Relaxed structures: TiMo3S4Se4

Biaxial strain was applied to TiMo3S4Se4 in the (010) plane. Positive strain is tensile. Indices refer to the conventional cell of the ordered crystal (Pmm2). On the hexagonal axes of the simpler crystal in which Ti and Mo aren't told apart, (010) is of the type {0001}. The atoms and the rest of the lattice relaxed, so that the only stress is the imposed one.

TiMo3S4Se4 (Pmm2), relaxed in LDA (CP2K):
{"group": "Pmm2", "cell": {"a": 3.21, "b": 12.3, "c": 5.588}, "sites": [["Mo", "1b", 0, 0.5, 0.3346], ["Mo", "1c", 0.5, 0, 0.1625], ["Mo", "1d", 0.5, 0.5, 0.8346], ["S", "2g", 0, 0.3759, 0.6677], ["S", "2h", 0.5, 0.3758, 0.1676], ["Se", "2g", 0, 0.1345, 0.3326], ["Se", "2h", 0.5, 0.1376, 0.8292], ["Ti", "1a", 0, 0, 0.6741]]}

TiMo3S4Se4 (Pmm2), +1% biaxial strain in the (010) plane, relaxed in r2SCAN+rVV10 (VASP):
{"group": "Pmm2", "cell": {"a": 3.295, "b": 12.608, "c": 5.742}, "sites": [["Mo", "1b", 0, 0.5, 0.3334], ["Mo", "1c", 0.5, 0, 0.1602], ["Mo", "1d", 0.5, 0.5, 0.8335], ["S", "2g", 0, 0.3798, 0.6665], ["S", "2h", 0.5, 0.3797, 0.1666], ["Se", "2g", 0, 0.1296, 0.3313], ["Se", "2h", 0.5, 0.1341, 0.8313], ["Ti", "1a", 0, 0, 0.6816]]}

TiMo3S4Se4 (Pmm2), +1% biaxial strain in the (010) plane, relaxed in rev-vdW-DF2 (VASP):
{"group": "Pmm2", "cell": {"a": 3.286, "b": 12.529, "c": 5.721}, "sites": [["Mo", "1b", 0, 0.5, 0.3336], ["Mo", "1c", 0.5, 0, 0.1629], ["Mo", "1d", 0.5, 0.5, 0.8336], ["S", "2g", 0, 0.378, 0.6667], ["S", "2h", 0.5, 0.378, 0.1666], ["Se", "2g", 0, 0.1324, 0.3317], ["Se", "2h", 0.5, 0.1358, 0.8312], ["Ti", "1a", 0, 0, 0.6774]]}

TiMo3S4Se4 (Pmm2), +1% biaxial strain in the (010) plane, relaxed in LDA (CP2K):
{"group": "Pmm2", "cell": {"a": 3.242, "b": 12.236, "c": 5.643}, "sites": [["Mo", "1b", 0, 0.5, 0.3341], ["Mo", "1c", 0.5, 0, 0.1628], ["Mo", "1d", 0.5, 0.5, 0.8342], ["S", "2g", 0, 0.3761, 0.6673], ["S", "2h", 0.5, 0.376, 0.1671], ["Se", "2g", 0, 0.1343, 0.3326], ["Se", "2h", 0.5, 0.1371, 0.8301], ["Ti", "1a", 0, 0, 0.6746]]}

TiMo3S4Se4 (Pmm2), +2% biaxial strain in the (010) plane, relaxed in r2SCAN+rVV10 (VASP):
{"group": "Pmm2", "cell": {"a": 3.328, "b": 12.552, "c": 5.799}, "sites": [["Mo", "1b", 0, 0.5, 0.3334], ["Mo", "1c", 0.5, 0, 0.1602], ["Mo", "1d", 0.5, 0.5, 0.8334], ["S", "2g", 0, 0.38, 0.6664], ["S", "2h", 0.5, 0.3799, 0.1665], ["Se", "2g", 0, 0.1294, 0.3309], ["Se", "2h", 0.5, 0.1338, 0.8318], ["Ti", "1a", 0, 0, 0.6815]]}

TiMo3S4Se4 (Pmm2), +2% biaxial strain in the (010) plane, relaxed in rev-vdW-DF2 (VASP):
{"group": "Pmm2", "cell": {"a": 3.318, "b": 12.473, "c": 5.778}, "sites": [["Mo", "1b", 0, 0.5, 0.3336], ["Mo", "1c", 0.5, 0, 0.163], ["Mo", "1d", 0.5, 0.5, 0.8336], ["S", "2g", 0, 0.3783, 0.6667], ["S", "2h", 0.5, 0.3782, 0.1667], ["Se", "2g", 0, 0.1322, 0.3313], ["Se", "2h", 0.5, 0.1354, 0.8316], ["Ti", "1a", 0, 0, 0.6772]]}

TiMo3S4Se4 (Pmm2), +2% biaxial strain in the (010) plane, relaxed in LDA (CP2K):
{"group": "Pmm2", "cell": {"a": 3.274, "b": 12.176, "c": 5.699}, "sites": [["Mo", "1b", 0, 0.5, 0.3339], ["Mo", "1c", 0.5, 0, 0.1631], ["Mo", "1d", 0.5, 0.5, 0.8339], ["S", "2g", 0, 0.3763, 0.6671], ["S", "2h", 0.5, 0.3762, 0.1669], ["Se", "2g", 0, 0.134, 0.3324], ["Se", "2h", 0.5, 0.1367, 0.8308], ["Ti", "1a", 0, 0, 0.6747]]}

TiMo3S4Se4 (Pmm2), +3% biaxial strain in the (010) plane, relaxed in r2SCAN+rVV10 (VASP):
{"group": "Pmm2", "cell": {"a": 3.361, "b": 12.498, "c": 5.856}, "sites": [["Mo", "1b", 0, 0.5, 0.3333], ["Mo", "1c", 0.5, 0, 0.1605], ["Mo", "1d", 0.5, 0.5, 0.8333], ["S", "2g", 0, 0.3802, 0.6664], ["S", "2h", 0.5, 0.3801, 0.1665], ["Se", "2g", 0, 0.1292, 0.3306], ["Se", "2h", 0.5, 0.1334, 0.8323], ["Ti", "1a", 0, 0, 0.6815]]}

TiMo3S4Se4 (Pmm2), +3% biaxial strain in the (010) plane, relaxed in rev-vdW-DF2 (VASP):
{"group": "Pmm2", "cell": {"a": 3.351, "b": 12.417, "c": 5.834}, "sites": [["Mo", "1b", 0, 0.5, 0.3336], ["Mo", "1c", 0.5, 0, 0.1635], ["Mo", "1d", 0.5, 0.5, 0.8336], ["S", "2g", 0, 0.3784, 0.6667], ["S", "2h", 0.5, 0.3784, 0.1667], ["Se", "2g", 0, 0.1321, 0.3308], ["Se", "2h", 0.5, 0.1349, 0.8321], ["Ti", "1a", 0, 0, 0.6765]]}

TiMo3S4Se4 (Pmm2), +3% biaxial strain in the (010) plane, relaxed in LDA (CP2K):
{"group": "Pmm2", "cell": {"a": 3.306, "b": 12.117, "c": 5.755}, "sites": [["Mo", "1b", 0, 0.5, 0.3339], ["Mo", "1c", 0.5, 0, 0.1635], ["Mo", "1d", 0.5, 0.5, 0.8339], ["S", "2g", 0, 0.3764, 0.667], ["S", "2h", 0.5, 0.3763, 0.1669], ["Se", "2g", 0, 0.1338, 0.332], ["Se", "2h", 0.5, 0.1362, 0.8313], ["Ti", "1a", 0, 0, 0.6743]]}

TiMo3S4Se4 (Pmm2), +3% biaxial strain in the (010) plane, other dimensions held, relaxed in r2SCAN+rVV10 (VASP):
{"group": "Pmm2", "cell": {"a": 3.361, "b": 12.666, "c": 5.856}, "sites": [["Mo", "1b", 0, 0.5, 0.3343], ["Mo", "1c", 0.5, 0, 0.1597], ["Mo", "1d", 0.5, 0.5, 0.8343], ["S", "2g", 0, 0.3817, 0.6674], ["S", "2h", 0.5, 0.3816, 0.1674], ["Se", "2g", 0, 0.1277, 0.3295], ["Se", "2h", 0.5, 0.1318, 0.8313], ["Ti", "1a", 0, 0, 0.6804]]}

TiMo3S4Se4 (Pmm2), +3% biaxial strain in the (010) plane, other dimensions held, relaxed in rev-vdW-DF2 (VASP):
{"group": "Pmm2", "cell": {"a": 3.351, "b": 12.593, "c": 5.834}, "sites": [["Mo", "1b", 0, 0.5, 0.3333], ["Mo", "1c", 0.5, 0, 0.164], ["Mo", "1d", 0.5, 0.5, 0.8333], ["S", "2g", 0, 0.38, 0.6664], ["S", "2h", 0.5, 0.3799, 0.1664], ["Se", "2g", 0, 0.1305, 0.3311], ["Se", "2h", 0.5, 0.1332, 0.8325], ["Ti", "1a", 0, 0, 0.6768]]}

TiMo3S4Se4 (Pmm2), +3% biaxial strain in the (010) plane, other dimensions held, relaxed in LDA (CP2K):
{"group": "Pmm2", "cell": {"a": 3.306, "b": 12.295, "c": 5.755}, "sites": [["Mo", "1b", 0, 0.5, 0.3342], ["Mo", "1c", 0.5, 0, 0.1637], ["Mo", "1d", 0.5, 0.5, 0.8342], ["S", "2g", 0, 0.3781, 0.6673], ["S", "2h", 0.5, 0.378, 0.1672], ["Se", "2g", 0, 0.1322, 0.3316], ["Se", "2h", 0.5, 0.1344, 0.8311], ["Ti", "1a", 0, 0, 0.6736]]}
